Relaxed structures: MgPd5Zn2

In MgPd5Zn2, every Zn atom was replaced by Al, Cd, In or Hg. Each began in the structure of MgPd5Zn2, and the atoms and the lattice relaxed within its symmetry.

MgPd5Zn2 (I4/mmm), relaxed in PBEsol (our DFT code):
{"group": "I4/mmm", "cell": {"a": 4.085, "c": 13.735}, "sites": [["Mg", "2a", 0, 0, 0], ["Pd", "2b", 0, 0, 0.5], ["Pd", "8g", 0, 0.5, 0.1353], ["Zn", "4e", 0, 0, 0.2501]]}

MgPd5Zn2 (I4/mmm), relaxed in GAM (VASP):
{"group": "I4/mmm", "cell": {"a": 4.281, "c": 13.685}, "sites": [["Mg", "2a", 0, 0, 0], ["Pd", "2b", 0, 0, 0.5], ["Pd", "8g", 0, 0.5, 0.1345], ["Zn", "4e", 0, 0, 0.2513]]}

MgPd5Zn2 (I4/mmm), relaxed in HSE06 (our DFT code):
{"group": "I4/mmm", "cell": {"a": 4.147, "c": 13.722}, "sites": [["Mg", "2a", 0, 0, 0], ["Pd", "2b", 0, 0, 0.5], ["Pd", "8g", 0, 0.5, 0.1355], ["Zn", "4e", 0, 0, 0.2505]]}

MgPd5Al2 (I4/mmm), relaxed in PBEsol (our DFT code):
{"group": "I4/mmm", "cell": {"a": 4.064, "c": 14.048}, "sites": [["Al", "4e", 0, 0, 0.2516], ["Mg", "2a", 0, 0, 0], ["Pd", "2b", 0, 0, 0.5], ["Pd", "8g", 0, 0.5, 0.139]]}

MgPd5Al2 (I4/mmm), relaxed in GAM (VASP):
{"group": "I4/mmm", "cell": {"a": 4.201, "c": 14.026}, "sites": [["Al", "4e", 0, 0, 0.2521], ["Mg", "2a", 0, 0, 0], ["Pd", "2b", 0, 0, 0.5], ["Pd", "8g", 0, 0.5, 0.1392]]}

MgPd5Al2 (I4/mmm), relaxed in HSE06 (our DFT code):
{"group": "I4/mmm", "cell": {"a": 4.115, "c": 13.951}, "sites": [["Al", "4e", 0, 0, 0.2523], ["Mg", "2a", 0, 0, 0], ["Pd", "2b", 0, 0, 0.5], ["Pd", "8g", 0, 0.5, 0.1405]]}

MgPd5Cd2 (I4/mmm), relaxed in PBEsol (our DFT code):
{"group": "I4/mmm", "cell": {"a": 4.217, "c": 14.136}, "sites": [["Cd", "4e", 0, 0, 0.2501], ["Mg", "2a", 0, 0, 0], ["Pd", "2b", 0, 0, 0.5], ["Pd", "8g", 0, 0.5, 0.1221]]}

MgPd5Cd2 (I4/mmm), relaxed in GAM (VASP) (doubtful: it relaxed to a cell whose proportions differ from the given one's by over 8%):
{"group": "I4/mmm", "cell": {"a": 4.553, "c": 13.406}, "sites": [["Cd", "4e", 0, 0, 0.2526], ["Mg", "2a", 0, 0, 0], ["Pd", "2b", 0, 0, 0.5], ["Pd", "8g", 0, 0.5, 0.1204]]}

MgPd5Cd2 (I4/mmm), relaxed in HSE06 (our DFT code):
{"group": "I4/mmm", "cell": {"a": 4.306, "c": 13.988}, "sites": [["Cd", "4e", 0, 0, 0.2509], ["Mg", "2a", 0, 0, 0], ["Pd", "2b", 0, 0, 0.5], ["Pd", "8g", 0, 0.5, 0.1221]]}

MgPd5In2 (I4/mmm), unstable to distortion according to a learned potential, relaxed in PBEsol (our DFT code):
{"group": "I4/mmm", "cell": {"a": 4.653, "c": 11.865}, "sites": [["In", "4e", 0, 0, 0.2571], ["Mg", "2a", 0, 0, 0], ["Pd", "2b", 0, 0, 0.5], ["Pd", "8g", 0, 0.5, 0.1244]]}

MgPd5In2 (I4/mmm), unstable to distortion according to a learned potential, relaxed in GAM (VASP):
{"group": "I4/mmm", "cell": {"a": 4.68, "c": 12.714}, "sites": [["In", "4e", 0, 0, 0.2552], ["Mg", "2a", 0, 0, 0], ["Pd", "2b", 0, 0, 0.5], ["Pd", "8g", 0, 0.5, 0.1244]]}

MgPd5In2 (I4/mmm), unstable to distortion according to a learned potential, relaxed in HSE06 (our DFT code):
{"group": "I4/mmm", "cell": {"a": 4.687, "c": 11.981}, "sites": [["In", "4e", 0, 0, 0.2582], ["Mg", "2a", 0, 0, 0], ["Pd", "2b", 0, 0, 0.5], ["Pd", "8g", 0, 0.5, 0.1256]]}

MgPd5Hg2 (I4/mmm), relaxed in PBEsol (our DFT code):
{"group": "I4/mmm", "cell": {"a": 4.242, "c": 14.186}, "sites": [["Hg", "4e", 0, 0, 0.2508], ["Mg", "2a", 0, 0, 0], ["Pd", "2b", 0, 0, 0.5], ["Pd", "8g", 0, 0.5, 0.1203]]}

MgPd5Hg2 (I4/mmm), relaxed in GAM (VASP) (doubtful: it relaxed to a cell whose proportions differ from the given one's by over 8%):
{"group": "I4/mmm", "cell": {"a": 4.548, "c": 13.69}, "sites": [["Hg", "4e", 0, 0, 0.2531], ["Mg", "2a", 0, 0, 0], ["Pd", "2b", 0, 0, 0.5], ["Pd", "8g", 0, 0.5, 0.118]]}

MgPd5Hg2 (I4/mmm), relaxed in HSE06 (our DFT code):
{"group": "I4/mmm", "cell": {"a": 4.325, "c": 14.047}, "sites": [["Hg", "4e", 0, 0, 0.2517], ["Mg", "2a", 0, 0, 0], ["Pd", "2b", 0, 0, 0.5], ["Pd", "8g", 0, 0.5, 0.1204]]}

MgPd5Cd2 (I4/mmm), held on the lattice of MgPd5Zn2, relaxed in r2SCAN (our DFT code):
{"group": "I4/mmm", "cell": {"a": 4.116, "c": 13.772}, "sites": [["Cd", "4e", 0, 0, 0.25], ["Mg", "2a", 0, 0, 0], ["Pd", "2b", 0, 0, 0.5], ["Pd", "8g", 0, 0.5, 0.1217]]}

MgPd5Cd2 (I4/mmm), held on the lattice of MgPd5Zn2, relaxed in PBEsol (our DFT code):
{"group": "I4/mmm", "cell": {"a": 4.085, "c": 13.735}, "sites": [["Cd", "4e", 0, 0, 0.2499], ["Mg", "2a", 0, 0, 0], ["Pd", "2b", 0, 0, 0.5], ["Pd", "8g", 0, 0.5, 0.1218]]}

MgPd5Cd2 (I4/mmm), held on the lattice of MgPd5Zn2, relaxed in GAM (VASP):
{"group": "I4/mmm", "cell": {"a": 4.284, "c": 13.665}, "sites": [["Cd", "4e", 0, 0, 0.251], ["Mg", "2a", 0, 0, 0], ["Pd", "2b", 0, 0, 0.5], ["Pd", "8g", 0, 0.5, 0.1205]]}

MgPd5Cd2 (I4/mmm), held on the lattice of MgPd5Zn2, relaxed in HSE06 (our DFT code):
{"group": "I4/mmm", "cell": {"a": 4.147, "c": 13.722}, "sites": [["Cd", "4e", 0, 0, 0.2502], ["Mg", "2a", 0, 0, 0], ["Pd", "2b", 0, 0, 0.5], ["Pd", "8g", 0, 0.5, 0.1218]]}
